SrCa5Pt3Li3 (Cm)

This crystal was built from Sr2PtZn (R3m) by replacing Zn by Li, then replacing 83.3% of the Sr by Ca in an ordered pattern.

Our DFT code relaxed the cell in r2SCAN, with our DFT code's soft PAW datasets, plane waves to 500 eV, Gaussian smearing of 0.1 eV. A copy was also relaxed with the hybrid HSE06 (our DFT code), PBEsol (our DFT code) and the machine-learned potential PET-OMat-S.

Computing times, on virtual CPUs of a shared AMD EPYC server
Method | k-points | One run
r2SCAN (our DFT code) | 5×5×4 | 3.3 min on 1 CPU
r2SCAN (VASP) | 5×5×4 | not given
PBEsol (our DFT code) | 5×5×4 | 2 min on 1 CPU
r2SCAN-L (VASP) | 5×5×4 | not given
HSE06 (our DFT code) | 5×5×4 | 2.1 min on 8 CPUs
PET-OMat-S | n/a | under 1 s on 1 CPU
One run is the wall time to compute the 12-atom cell from scratch, at fixed geometry with those k-points, plus any analysis of its bands, orbitals and charges, which differs between methods.

HSE06 tends to make a metal's bands too wide and its moments too large, so a GGA is often nearer to measurement. The density of states is a broadened average over interpolated bands, and can be 20% or more from the value at the Fermi level itself.

data_SrCa5Pt3Li3
_symmetry_space_group_name_H-M 'Cm'
_symmetry_Int_Tables_number 8
_cell_length_a 7.412
_cell_length_b 12.817
_cell_length_c 7.608
_cell_angle_alpha 90
_cell_angle_beta 109.08
_cell_angle_gamma 90
loop_
_atom_site_label
_atom_site_fract_x
_atom_site_fract_y
_atom_site_fract_z
Li1 0.0825 0.1651 0.7471
Li2 0.5817 0 0.7459
Ca1 0.3305 0.3307 0.9986
Ca2 0.3392 0 0.9989
Sr1 0.1535 0 0.4647
Ca3 0.1629 0.3336 0.4882
Pt1 0.4163 0.1683 0.7446
Pt2 0.9147 0 0.7535

Property | r2SCAN | HSE06 | PBEsol | PET-OMat-S
Formation energy (eV/atom) | −0.531 | −0.526 | −0.454 | −0.515
Volume per atom (Å³) | 28.46 | 28.92 | 27.56 | 28.53
Bulk modulus (GPa) | n/a | n/a | n/a | 24
Density of states within 0.4 eV of E_F (states/eV per atom) | 0.52 | 0.46 | 0.55 | n/a

It has no band gap in r2SCAN. It has none in HSE06 either.

At 0 K, PET-OMat-S finds no imaginary vibration at the zone centre.